Relaxed structures: Sn5Ge8C

In Sn5Ge8C, one Sn atom in 15 (site 5 of 5) was replaced by Si, In or Pb. All runs used one cell of 42 atoms, in which the atoms and the lattice relaxed.

Sn5Ge8C (Cm), relaxed in r2SCAN+rVV10:
{"group": "Cm", "cell": {"a": 7.151, "b": 4.13, "c": 23.777, "beta": 95.79}, "sites": [["C", "2a", 0.1083, 0.5, 0.8241], ["Ge", "2a", 0.0317, 0, 0.0964], ["Ge", "2a", 0.1447, 0, 0.434], ["Ge", "2a", 0.2092, 0.5, 0.1286], ["Ge", "2a", 0.3194, 0, 0.9603], ["Ge", "2a", 0.3625, 0.5, 0.5866], ["Ge", "2a", 0.3974, 0.5, 0.6889], ["Ge", "2a", 0.4268, 0, 0.2817], ["Ge", "2a", 0.4968, 0.5, 0.9922], ["Sn", "2a", 0.0781, 0.5, 0.7312], ["Sn", "2a", 0.182, 0, 0.5448], ["Sn", "2a", 0.2464, 0.5, 0.2404], ["Sn", "2a", 0.2825, 0, 0.848], ["Sn", "2a", 0.4642, 0, 0.3926]]}

Si substituting for Sn (site 5 of 5) in Sn5Ge8C (Cm), 1 in 15, relaxed in r2SCAN:
42
Lattice="-0.0002 7.1442 0.0007 6.1868 3.5719 0.0014 -2.0662 -1.1929 -23.6248" pbc="T T T"
Ge -0.02 2.39 -21.282
Ge 2.078 5.963 -21.281
Ge 4.122 9.504 -21.28
Ge -0.002 -0.001 -20.563
Ge 2.06 3.571 -20.563
Ge 4.122 7.143 -20.392
Sn -0.002 -0.001 -17.936
Sn 2.06 3.571 -17.935
Si 4.122 7.143 -17.927
Ge -0.138 4.683 -17.055
Ge 4.122 4.918 -17.055
Ge 2.195 8.256 -17.055
Sn -0.026 4.748 -14.413
Sn 4.122 4.789 -14.413
Sn 2.083 8.32 -14.413
Ge 0.014 2.37 -13.422
Ge 4.122 2.399 -13.421
Ge 2.043 5.943 -13.421
Sn 0.006 2.374 -10.792
Sn 4.121 2.391 -10.791
Sn 2.05 5.947 -10.791
Ge 2.059 3.571 -9.781
Ge -0.003 7.142 -9.781
Ge 4.122 7.143 -9.809
Ge 2.057 3.57 -7.358
Ge -0.004 7.14 -7.358
Ge 4.121 7.142 -7.378
Sn 4.12 4.764 -6.352
Sn 2.061 8.33 -6.352
Sn -0.008 4.758 -6.346
C 4.124 4.765 -4.154
C 2.064 8.333 -4.154
C -0.003 4.761 -4.146
Sn 0 2.377 -3.563
Sn 4.12 2.383 -3.563
Sn 2.067 5.956 -3.563
Ge 0.002 2.372 -0.897
Ge 4.118 2.388 -0.897
Ge 2.072 5.959 -0.897
Ge 2.049 3.582 -0.125
Ge 0.002 7.128 -0.125
Ge 4.141 7.154 -0.126

Si substituting for Sn (site 5 of 5) in Sn5Ge8C (Cm), 1 in 15, relaxed in PBEsol:
42
Lattice="0.0012 7.1251 0.0006 6.1723 3.5636 0.0013 -2.0611 -1.19 -23.6032" pbc="T T T"
Ge -0.022 2.385 -21.267
Ge 2.075 5.948 -21.267
Ge 4.113 9.477 -21.266
Ge -0.003 -0.002 -20.556
Ge 2.055 3.561 -20.555
Ge 4.113 7.124 -20.38
Sn -0.002 -0.001 -17.931
Sn 2.056 3.562 -17.93
Si 4.114 7.125 -17.923
Ge -0.137 4.67 -17.047
Ge 4.113 4.906 -17.047
Ge 2.192 8.234 -17.047
Sn -0.026 4.734 -14.411
Sn 4.113 4.778 -14.411
Sn 2.081 8.297 -14.411
Ge 0.016 2.363 -13.411
Ge 4.112 2.395 -13.41
Ge 2.038 5.926 -13.41
Sn 0.009 2.367 -10.787
Sn 4.112 2.387 -10.786
Sn 2.047 5.931 -10.787
Ge 2.055 3.562 -9.761
Ge -0.001 7.123 -9.761
Ge 4.114 7.125 -9.793
Ge 4.114 7.125 -7.364
Ge 2.053 3.562 -7.34
Ge -0.002 7.122 -7.34
Sn -0.007 4.745 -6.314
Sn 4.112 4.754 -6.321
Sn 2.059 8.309 -6.321
C -0.002 4.748 -4.121
C 4.115 4.753 -4.13
C 2.061 8.311 -4.13
Sn 0 2.37 -3.563
Sn 4.11 2.378 -3.562
Sn 2.063 5.941 -3.562
Ge 0.003 2.365 -0.9
Ge 4.107 2.383 -0.899
Ge 2.069 5.944 -0.899
Ge 2.044 3.572 -0.133
Ge 0.003 7.108 -0.133
Ge 4.132 7.135 -0.134

In substituting for Sn (site 5 of 5) in Sn5Ge8C (Cm), 1 in 15, relaxed in r2SCAN:
42
Lattice="0.0013 7.1607 0.0001 6.2033 3.5815 0.0002 -2.0683 -1.1941 -23.8405" pbc="T T T"
Ge -0.008 2.391 -21.542
Ge 2.076 5.972 -21.541
Ge 4.136 9.539 -21.541
Ge -0.001 0 -20.757
Ge 2.067 3.58 -20.757
Ge 4.136 7.161 -20.768
In 4.136 7.161 -18.151
Sn 0 0 -18.084
Sn 2.068 3.581 -18.084
Ge -0.021 4.761 -17.117
Ge 4.135 4.799 -17.116
Ge 2.09 8.341 -17.116
Sn 2.055 1.201 -14.496
Sn 0.014 4.781 -14.497
Sn 4.136 4.76 -14.496
Ge -0.011 2.393 -13.49
Ge 2.078 5.973 -13.489
Ge 4.136 9.536 -13.489
Sn -0.003 2.389 -10.861
Sn 2.072 5.969 -10.861
Sn 4.137 9.544 -10.861
Ge -0.001 0 -9.858
Ge 2.068 3.58 -9.857
Ge 4.135 7.161 -9.846
Ge 0 0.001 -7.432
Ge 2.069 3.581 -7.432
Ge 4.136 7.161 -7.423
Sn 2.067 1.194 -6.41
Sn 0.002 4.774 -6.413
Sn 4.136 4.773 -6.41
C 2.066 1.194 -4.21
C 0.001 4.774 -4.214
C 4.135 4.773 -4.21
Sn 0 2.389 -3.608
Sn 2.066 5.966 -3.608
Sn 4.139 9.547 -3.607
Ge 0 2.391 -0.944
Ge 2.066 5.966 -0.943
Ge 4.14 9.546 -0.943
Ge 0 0.007 -0.174
Ge 2.074 3.577 -0.174
Ge 4.13 7.158 -0.173

In substituting for Sn (site 5 of 5) in Sn5Ge8C (Cm), 1 in 15, relaxed in PBEsol:
42
Lattice="0.0018 7.1419 0 6.1878 3.5726 0 -2.0625 -1.1908 -23.8105" pbc="T T T"
Ge -0.005 2.384 -21.525
Ge 2.07 5.956 -21.525
Ge 4.127 9.517 -21.525
Ge 4.126 7.143 -20.762
Ge 0 0 -20.745
Ge 2.063 3.571 -20.745
In 4.127 7.143 -18.157
Sn 0 0.001 -18.079
Sn 2.064 3.571 -18.079
Ge -0.027 4.745 -17.102
Ge 4.125 4.795 -17.101
Ge 2.092 8.316 -17.101
Sn 2.048 1.2 -14.486
Sn 4.126 4.745 -14.486
Sn 0.017 4.77 -14.487
Ge -0.013 2.388 -13.471
Ge 2.076 5.959 -13.471
Ge 4.127 9.508 -13.471
Sn -0.003 2.383 -10.847
Sn 2.067 5.954 -10.847
Sn 4.128 9.519 -10.847
Ge 0 0 -9.835
Ge 2.063 3.571 -9.835
Ge 4.126 7.143 -9.823
Ge 0.001 0.001 -7.409
Ge 2.064 3.572 -7.409
Ge 4.127 7.143 -7.4
Sn 2.061 1.192 -6.374
Sn 0.003 4.762 -6.377
Sn 4.126 4.761 -6.374
C 2.061 1.191 -4.181
C 0.002 4.761 -4.186
C 4.125 4.761 -4.181
Sn 0.001 2.383 -3.603
Sn 2.061 5.951 -3.603
Sn 4.129 9.523 -3.603
Ge 0.001 2.386 -0.943
Ge 2.061 5.95 -0.943
Ge 4.132 9.521 -0.943
Ge 0 0.008 -0.188
Ge 2.07 3.568 -0.188
Ge 4.12 7.139 -0.187

Pb substituting for Sn (site 5 of 5) in Sn5Ge8C (Cm), 1 in 15, relaxed in r2SCAN:
42
Lattice="-0.0002 7.1926 0.0007 6.2287 3.5962 0.0013 -2.0801 -1.2009 -23.7972" pbc="T T T"
Ge 0.005 2.393 -21.521
Ge 4.151 2.404 -21.52
Ge 2.067 5.989 -21.52
Ge 4.15 7.191 -20.795
Ge -0.002 -0.001 -20.734
Ge 2.074 3.595 -20.734
Sn -0.002 -0.001 -18.07
Sn 2.074 3.595 -18.069
Pb 4.151 7.192 -18.083
Ge 2.036 1.22 -17.063
Ge 4.151 4.75 -17.062
Ge 0.036 4.816 -17.063
Sn 2.068 1.201 -14.43
Sn 0.003 4.797 -14.43
Sn 4.15 4.787 -14.429
Ge -0.007 2.398 -13.451
Ge 2.078 5.995 -13.45
Ge 4.15 9.584 -13.45
Sn -0.006 2.398 -10.817
Sn 2.076 5.994 -10.817
Sn 4.15 9.585 -10.816
Ge -0.003 -0.001 -9.835
Ge 2.074 3.594 -9.834
Ge 4.149 7.191 -9.825
Ge -0.004 -0.002 -7.404
Ge 2.072 3.594 -7.404
Ge 4.148 7.19 -7.397
Sn 2.071 1.197 -6.402
Sn -0.003 4.793 -6.404
Sn 4.148 4.791 -6.402
C 2.075 1.199 -4.201
C 0 4.795 -4.203
C 4.152 4.794 -4.2
Sn 0 2.399 -3.624
Sn 2.075 5.993 -3.624
Sn 4.154 9.589 -3.623
Ge 0.002 2.402 -0.956
Ge 2.076 5.993 -0.955
Ge 4.157 9.589 -0.955
Ge 0.002 0.006 -0.197
Ge 2.082 3.595 -0.196
Ge 4.15 7.191 -0.195

Pb substituting for Sn (site 5 of 5) in Sn5Ge8C (Cm), 1 in 15, relaxed in PBEsol:
42
Lattice="0.0018 7.1687 0.0008 6.211 3.5859 0.0016 -2.0749 -1.198 -23.7999" pbc="T T T"
Ge 0.005 2.383 -21.532
Ge 4.137 2.397 -21.531
Ge 2.061 5.968 -21.531
Ge 4.138 7.167 -20.811
Ge -0.004 -0.002 -20.749
Ge 2.067 3.583 -20.748
Sn -0.002 -0.001 -18.091
Sn 2.069 3.583 -18.09
Pb 4.14 7.168 -18.105
Ge 2.03 1.215 -17.066
Ge 4.138 4.735 -17.065
Ge 0.036 4.799 -17.066
Sn 2.062 1.197 -14.439
Sn 0.005 4.781 -14.44
Sn 4.139 4.772 -14.438
Ge -0.007 2.39 -13.448
Ge 2.073 5.975 -13.447
Ge 4.139 9.552 -13.447
Sn -0.004 2.391 -10.82
Sn 2.073 5.975 -10.819
Sn 4.141 9.555 -10.818
Ge -0.003 -0.001 -9.824
Ge 2.069 3.583 -9.823
Ge 4.139 7.168 -9.813
Ge -0.003 -0.001 -7.395
Ge 2.068 3.583 -7.394
Ge 4.139 7.168 -7.386
Sn 2.065 1.194 -6.375
Sn -0.001 4.778 -6.377
Sn 4.137 4.777 -6.374
C 2.069 1.195 -4.183
C 0.001 4.779 -4.186
C 4.14 4.779 -4.182
Sn 0 2.391 -3.629
Sn 2.069 5.973 -3.628
Sn 4.143 9.558 -3.627
Ge 0.002 2.394 -0.963
Ge 2.07 5.974 -0.962
Ge 4.147 9.558 -0.962
Ge 0.001 0.006 -0.207
Ge 2.076 3.583 -0.206
Ge 4.139 7.168 -0.205

Pb substituting for Sn (site 5 of 5) in Sn5Ge8C (Cm), 1 in 15, relaxed in r2SCAN+rVV10:
42
Lattice="-0.0009 7.1628 0.0011 6.2018 3.5806 0.0022 -2.0737 -1.1972 -23.7002" pbc="T T T"
Ge 0.003 2.382 -21.434
Ge 4.132 2.393 -21.433
Ge 2.057 5.963 -21.433
Ge -0.003 -0.002 -20.654
Ge 2.064 3.579 -20.653
Ge 4.131 7.16 -20.713
Sn -0.003 -0.002 -18.002
Sn 2.064 3.579 -18.001
Pb 4.131 7.161 -18.015
Ge 2.027 1.214 -16.996
Ge 4.132 4.73 -16.995
Ge 0.034 4.795 -16.996
Sn 2.058 1.194 -14.375
Sn 0.001 4.776 -14.375
Sn 4.13 4.766 -14.374
Ge -0.008 2.388 -13.396
Ge 2.067 5.969 -13.395
Ge 4.13 9.543 -13.394
Sn -0.008 2.387 -10.775
Sn 2.065 5.968 -10.774
Sn 4.129 9.544 -10.773
Ge -0.004 -0.002 -9.792
Ge 2.063 3.579 -9.791
Ge 4.13 7.16 -9.781
Ge -0.008 -0.004 -7.371
Ge 2.059 3.576 -7.37
Ge 4.125 7.157 -7.362
Sn 2.058 1.19 -6.369
Sn -0.007 4.771 -6.371
Sn 4.126 4.769 -6.368
C 2.064 1.193 -4.17
C -0.002 4.774 -4.173
C 4.132 4.773 -4.169
Sn 0 2.389 -3.61
Sn 2.065 5.968 -3.608
Sn 4.135 9.549 -3.607
Ge 0.003 2.393 -0.952
Ge 2.068 5.969 -0.951
Ge 4.14 9.55 -0.95
Ge 0.003 0.007 -0.2
Ge 2.075 3.581 -0.199
Ge 4.133 7.162 -0.197
